Computed properties of ScInN2 (Pm)

The starting structure is that of ScN (Fm-3m), with 1/2 of the Sc replaced by In in one ordered arrangement.

The geometry is from PBEsol (VASP, 520 eV cutoff) under symmetry constraints. Single-point runs followed with the hybrid r2SCANh (VASP) and SCAN (GPAW). Values from the machine-learned potential PET-OMat-S follow a separate relaxation.

Computing times, on virtual CPUs of a shared server
Method | k-points | One run
PBEsol (VASP) | 5×8×3 | not given
SCAN (GPAW) | 5×8×3 | 33 min on 8 CPUs
r2SCANh (VASP) | 3×4×2 | not given
PET-OMat-S | n/a | under 1 s on 1 CPU
One run is the wall time to compute the 12-atom cell from scratch, at fixed geometry with those k-points, plus any analysis of its bands, orbitals and charges, which differs between methods.

The crystal is monoclinic (Pm). Its primitive cell in POSCAR format:
ScInN2
1.0
5.6009 0 0.0001
0 -3.2427 0
0.0227 0 -7.8559
N Sc In
6 3 3
Direct
0.6684 0 0.8212
0.1663 0.5 0.8245
0.0116 0 0.5036
0.8327 0.5 0.1678
0.4926 0.5 0.5085
0.3273 0 0.1719
0.3331 0 0.6664
0.1686 0.5 0.3338
0.8342 0.5 0.667
0.9989 0 0.9958
0.4989 0.5 0.9988
0.6673 0 0.3406

Sc has 6 N at 2.21 to 2.29 Å; In has 6 N at 2.30 to 2.34 Å.

Property | Method and value
Band gap (eV) | PBEsol gives 1.42, r2SCANh gives 2.62, SCAN gives 1.94
Formation energy (eV/atom) | PBEsol gives −0.942, PET-OMat-S gives −0.824
Volume per atom (Å³) | PBEsol gives 11.89, PET-OMat-S gives 12.28
Bulk modulus (GPa) | PET-OMat-S gives 177
Harmonic-mean electron mass (m_e) | PBEsol gives 0.361, SCAN gives 0.383
Harmonic-mean hole mass (m_e) | PBEsol gives 0.57, SCAN gives 0.62

In PBEsol the gap is indirect; the valence edge is mainly N p; the conduction edge is mainly Sc d.

At 0 K, PET-OMat-S finds no imaginary vibration in a supercell of 24 atoms.